Crystal record: Nb2TiCrN4 (P2/m)

This crystal was modelled from Hf2TiCrN4 (P2/m; itself made from TiN by substitution) by replacing Hf by Nb.

PBE: plane-wave DFT, gave the structure
PET-OMat-S: machine-learned potential, relaxed for itself

Computing times, on virtual CPUs of a shared Intel Xeon (Granite Rapids) server
Method | k-points | One run
PBE | 11×7×4 | 2.2 min on 6 CPUs
HSEsol | 6×4×2 | 2.6 min on 12 CPUs
PET-OMat-S | n/a | under 1 s on 1 CPU
One run is the wall time to compute the 16-atom cell from scratch, at fixed geometry with those k-points, plus any analysis of its bands, orbitals and charges, which differs between methods.

A machine-learned potential finds that this structure, once disturbed, distorts and gains at least 15 meV per atom. The density of states is a broadened average over interpolated bands, and can be 20% or more from the value at the Fermi level itself. Bulk Nb2TiCrN4 was computed with one antiparallel order, which can lower its symmetry. At its relaxed geometry under PBE, the parallel order ends about 40 meV per magnetic atom higher, and no other order was tried.

Monoclinic, P2/m (No. 10), with a = 5.239 Å, b = 3.039 Å, c = 5.336 Å, β = 109.2°
N 2m (0.248, 0, 0.732), 2n (0.261, 1/2, 0.271)
Ti 1f (0, 1/2, 1/2)
Cr 1g (1/2, 0, 1/2)
Nb 1a (0, 0, 0), 1e (1/2, 1/2, 0)

At 0 K, PET-OMat-S finds it unstable, with imaginary vibration at the zone centre (down to 206i cm⁻¹).

Property | Method and value
Formation energy (eV/atom) | PBE gives −0.994, PET-OMat-S gives −1.010
Volume per atom (Å³) | PBE gives 10.03, PET-OMat-S gives 10.10
Bulk modulus (GPa) | PET-OMat-S gives 259
Density of states within 0.4 eV of E_F (states/eV per atom) | PBE gives 0.53

It has no band gap in PBE, and the states at the Fermi level are mainly Nb d and Cr d.